Relaxed structures: In2GeTe6

Films of In2GeTe6 were cut with (010), (100) or (110) faces. Each has the bulk's composition, and bare surfaces. Indices refer to the conventional cell of the ordered crystal (C2/c). The in-plane lattice was held at the bulk's, and all atoms relaxed.

In2GeTe6 (C2/c), relaxed in r2SCAN:
{"group": "C2/c", "cell": {"a": 14.417, "b": 13.816, "c": 8.498, "beta": 119.9}, "sites": [["Ge", "4e", 0, 0.3654, 0.75], ["In", "8f", 0.2035, 0.1157, 0.9749], ["Te", "8f", 0.0809, 0.0555, 0.1329], ["Te", "8f", 0.1245, 0.4603, 0.0441], ["Te", "8f", 0.1384, 0.2622, 0.7043]]}

The (010) surface of In2GeTe6 (C2/c), 13.4 Å film, relaxed in PBEsol:
36
Lattice="12.4662 0.0003 0 -0.699 8.1706 0 0 0 25.476" pbc="T T F"
Te 7.611 5.185 6.124
Te 3.807 7.071 6.124
Te 12.11 0.288 7.644
Te 0.007 3.798 7.644
Ge 5.709 6.128 7.576
In 2.092 5.597 7.76
In 9.326 6.659 7.76
Te 4.39 4.446 9.141
Te 7.028 7.81 9.141
Te 10.352 4.595 9.493
Te 1.066 7.661 9.493
Ge -0.524 6.128 10.956
In 3.277 6.064 11.288
In 8.141 6.192 11.288
Te 5.169 0.443 11.985
Te 6.948 3.643 11.985
Te 1.078 4.601 12.269
Te 10.34 7.655 12.269
Te 1.428 0.516 13.207
Te 10.689 3.57 13.207
Te 4.819 4.528 13.491
Te 6.599 7.728 13.491
In 3.626 1.979 14.188
In 8.49 2.107 14.188
Ge -0.175 2.043 14.52
Te 10.701 0.51 15.983
Te 1.416 3.575 15.983
Te 4.739 0.361 16.335
Te 7.378 3.725 16.335
In 2.441 1.512 17.716
In 9.676 2.574 17.716
Te 11.761 4.373 17.832
Te -0.343 7.883 17.832
Ge 6.058 2.043 17.9
Te 7.96 1.1 19.352
Te 4.156 2.986 19.352

The (010) surface of In2GeTe6 (C2/c), 13.4 Å film, relaxed in r2SCAN:
36
Lattice="12.5717 -0.1234 0 -0.786 8.4365 0 0 0 25.476" pbc="T T F"
Te 7.582 5.271 6.047
Te 3.811 7.261 6.047
Te 12.238 0.052 7.446
Te -0.059 4.042 7.446
Ge 5.696 6.266 7.496
In 2.043 5.802 7.66
In 9.35 6.729 7.66
Te 4.333 4.61 9.058
Te 7.059 7.922 9.058
Te 10.4 4.664 9.391
Te 0.993 7.867 9.391
Ge -0.589 6.327 10.85
In 3.258 6.21 11.252
In 8.135 6.321 11.252
Te 5.164 0.319 12.01
Te 7.015 3.776 12.01
Te 1.015 4.814 12.169
Te 10.377 7.718 12.169
Te 1.408 0.596 13.307
Te 10.77 3.499 13.307
Te 4.771 4.537 13.466
Te 6.622 7.994 13.466
In 3.651 1.992 14.224
In 8.528 2.103 14.224
Ge -0.196 2.109 14.626
Te 10.793 0.446 16.085
Te 1.386 3.649 16.085
Te 4.726 0.391 16.418
Te 7.452 3.703 16.418
In 2.436 1.584 17.816
In 9.743 2.511 17.816
Ge 6.089 2.047 17.98
Te 11.845 4.271 18.03
Te -0.452 8.261 18.03
Te 7.975 1.052 19.429
Te 4.204 3.042 19.429

The (100) surface of In2GeTe6 (C2/c), 12.4 Å film, relaxed in PBEsol:
36
Lattice="8.2005 0 0 0 13.3843 0 0 0 24.2253" pbc="T T F"
In 4.695 5.65 6.484
In 0.595 7.734 6.484
Te 3.428 3.069 7.289
Te 7.528 10.315 7.289
Te 7.212 5.822 8.302
Te 3.112 7.562 8.302
Te 1.016 0.622 8.559
Te 5.116 12.763 8.559
Ge 4.35 1.797 9.273
Ge 0.25 11.587 9.273
Te 6.379 3.077 10.344
Te 2.272 5.852 10.271
Te 6.372 7.532 10.271
Te 2.279 10.308 10.344
Te 2.173 1.386 10.917
Te 6.273 11.998 10.917
In 4.81 5.406 11.657
In 0.709 7.979 11.657
In 5.897 1.287 12.568
In 1.797 12.098 12.568
Te 0.334 5.306 13.308
Te 4.434 8.078 13.308
Te 4.328 3.616 13.881
Te 0.228 9.769 13.881
Te 0.234 0.84 13.954
Te 4.334 12.544 13.954
Ge 6.357 4.895 14.953
Ge 2.256 8.489 14.953
Te 1.491 6.07 15.666
Te 5.591 7.314 15.666
Te 3.495 0.87 15.924
Te 7.595 12.514 15.924
Te 7.279 3.623 16.936
Te 3.179 9.761 16.936
In 6.011 1.042 17.741
In 1.911 12.342 17.741
